Relaxed structures: FePCl

One point defect at a time was put into FePCl: Cl vacancy; P-on-Cl antisite; Fe interstitial. The perfect cell has 24 atoms. Its lattice was held, and the atoms relaxed.

A neutral Cl vacancy in FePCl (Pmn21), 24-atom cell, spin-polarized, relaxed in PBE (VASP):
23
Lattice="0 5.1724 5.4438 0 -5.1724 5.4438 6.6029 -5.1724 0" pbc="T T T"
P 0.05 0.119 1.826
Fe 4.96 -4.025 2.758
Fe 1.651 1.03 2.871
Cl 0.037 2.7 3.49
Cl 0.011 -2.5 3.608
Cl 3.29 -2.5 3.608
P 4.936 -5.2 4.542
P 4.969 -0.028 4.542
P 1.651 -5.289 4.56
P 1.651 -0.159 4.648
Fe 3.331 -6.284 5.478
Fe 6.513 -6.271 5.49
Fe 3.391 -1.099 5.49
Fe 6.573 -1.112 5.478
Cl 4.981 -7.876 6.259
Cl 4.923 -2.704 6.259
Cl 1.651 2.499 6.283
P 3.251 -5.053 7.27
P 6.583 -5.094 7.292
P 3.322 0.079 7.292
Fe 4.944 -4.025 8.202
Fe 1.651 1.089 8.224
Cl 3.265 -2.472 8.934

A neutral P-on-Cl antisite in FePCl (Pmn21), 24-atom cell, relaxed in PBE (VASP):
24
Lattice="0 5.1724 5.4438 0 -5.1724 5.4438 6.6029 -5.1724 0" pbc="T T T"
P 6.595 -5.071 1.849
Fe 1.651 1.167 2.735
Fe 4.937 -4.098 2.78
Cl 0.012 -2.458 3.501
Cl 3.289 -2.458 3.501
Cl 0.024 2.796 3.51
P 4.99 -5.284 4.601
P 4.914 -0.111 4.601
P 1.651 -0.006 4.552
P 1.651 -4.891 4.767
Fe 3.297 -6.245 5.507
Fe 0.221 -1.259 5.53
Fe 3.08 -1.259 5.53
Fe 0.004 4.1 5.507
P 1.651 -3.001 6.148
Cl 4.969 -7.863 6.247
Cl 4.936 -2.69 6.247
Cl 1.651 2.498 6.215
P 3.309 -5.071 7.293
P 0.076 -0.019 7.346
P 3.226 -0.019 7.346
Fe 4.967 -4.098 8.224
Fe 1.651 1.165 8.16
Cl 3.277 -2.376 8.953

A neutral Fe interstitial in FePCl (Pmn21), 24-atom cell, spin-polarized, relaxed in PBE (VASP):
25
Lattice="0 5.1724 5.4438 0 -5.1724 5.4438 6.6029 -5.1724 0" pbc="T T T"
P 6.577 -5.136 1.862
Fe 4.958 -4.047 2.761
Fe 1.651 1.013 2.754
Cl 6.582 -7.632 3.53
Cl 3.323 -2.46 3.53
Cl 0.007 2.613 3.606
P 1.651 -5.279 4.611
P 4.949 -5.219 4.553
P 1.651 -0.115 4.552
P 4.955 -0.047 4.553
Fe 6.567 -6.255 5.441
Fe 3.337 -1.083 5.441
Fe 3.358 -6.283 5.535
Fe 6.546 -1.11 5.535
Cl 4.978 -7.882 6.254
Cl 1.651 -2.771 6.289
Cl 4.927 -2.709 6.254
Cl 1.651 2.543 6.28
P 3.327 -5.136 7.305
P 6.56 -5.105 7.259
P 3.344 0.068 7.259
Fe 1.651 -1.068 8.086
Fe 4.946 -4.047 8.205
Fe 1.651 1.211 8.195
Cl 3.294 -2.56 9.049
